Relaxed structures: NiBr2

In NiBr2, every Br atom was replaced by Cl or I. Each began in the structure of NiBr2, and the atoms and the lattice relaxed within its symmetry.

NiI2 (R-3m), spin-polarized, not the ground state, relaxed in rev-vdW-DF2 (VASP):
{"group": "R-3m", "cell": {"a": 3.918, "c": 19.556}, "sites": [["I", "6c", 0, 0, 0.256], ["Ni", "3a", 0, 0, 0]]}

NiCl2 (R-3m), held on the lattice of NiBr2, spin-polarized, relaxed in rev-vdW-DF2 (VASP):
{"group": "R-3m", "cell": {"a": 3.646, "c": 18.137}, "sites": [["Cl", "6c", 0, 0, 0.2645], ["Ni", "3a", 0, 0, 0]]}
